Relaxed structures: ScF3

In ScF3, every Sc atom was replaced by Al, Y or In. Each began in the structure of ScF3, and the atoms and the lattice relaxed within its symmetry.

ScF3 (Pm-3m), relaxed in r2SCAN+SOC (VASP):
{"group": "Pm-3m", "cell": {"a": 4.042}, "sites": [["F", "3d", 0, 0, 0.5], ["Sc", "1a", 0, 0, 0]]}

ScF3 (Pm-3m), relaxed in BLYP (SIESTA):
{"group": "Pm-3m", "cell": {"a": 4.081}, "sites": [["F", "3d", 0, 0, 0.5], ["Sc", "1a", 0, 0, 0]]}

AlF3 (Pm-3m), relaxed in r2SCAN+SOC (VASP):
{"group": "Pm-3m", "cell": {"a": 3.592}, "sites": [["Al", "1a", 0, 0, 0], ["F", "3d", 0, 0, 0.5]]}

AlF3 (Pm-3m), relaxed in BLYP (SIESTA):
{"group": "Pm-3m", "cell": {"a": 3.683}, "sites": [["Al", "1a", 0, 0, 0], ["F", "3d", 0, 0, 0.5]]}

YF3 (Pm-3m), relaxed in r2SCAN+SOC (VASP):
{"group": "Pm-3m", "cell": {"a": 4.35}, "sites": [["F", "3d", 0, 0, 0.5], ["Y", "1a", 0, 0, 0]]}

YF3 (Pm-3m), relaxed in BLYP (SIESTA):
{"group": "Pm-3m", "cell": {"a": 4.403}, "sites": [["F", "3d", 0, 0, 0.5], ["Y", "1a", 0, 0, 0]]}

InF3 (Pm-3m), unstable to distortion according to a learned potential, relaxed in r2SCAN+SOC (VASP):
{"group": "Pm-3m", "cell": {"a": 4.145}, "sites": [["F", "3d", 0, 0, 0.5], ["In", "1a", 0, 0, 0]]}

InF3 (Pm-3m), unstable to distortion according to a learned potential, relaxed in BLYP (SIESTA):
{"group": "Pm-3m", "cell": {"a": 4.223}, "sites": [["F", "3d", 0, 0, 0.5], ["In", "1a", 0, 0, 0]]}

InF3 (Pm-3m), held on the lattice of ScF3, relaxed in PBEsol (ABINIT):
{"group": "Pm-3m", "cell": {"a": 4.017}, "sites": [["F", "3d", 0, 0, 0.5], ["In", "1a", 0, 0, 0]]}

InF3 (Pm-3m), held on the lattice of ScF3, relaxed in r2SCAN+SOC (VASP):
{"group": "Pm-3m", "cell": {"a": 4.042}, "sites": [["F", "3d", 0, 0, 0.5], ["In", "1a", 0, 0, 0]]}

InF3 (Pm-3m), held on the lattice of ScF3, relaxed in BLYP (SIESTA):
{"group": "Pm-3m", "cell": {"a": 4.081}, "sites": [["F", "3d", 0, 0, 0.5], ["In", "1a", 0, 0, 0]]}
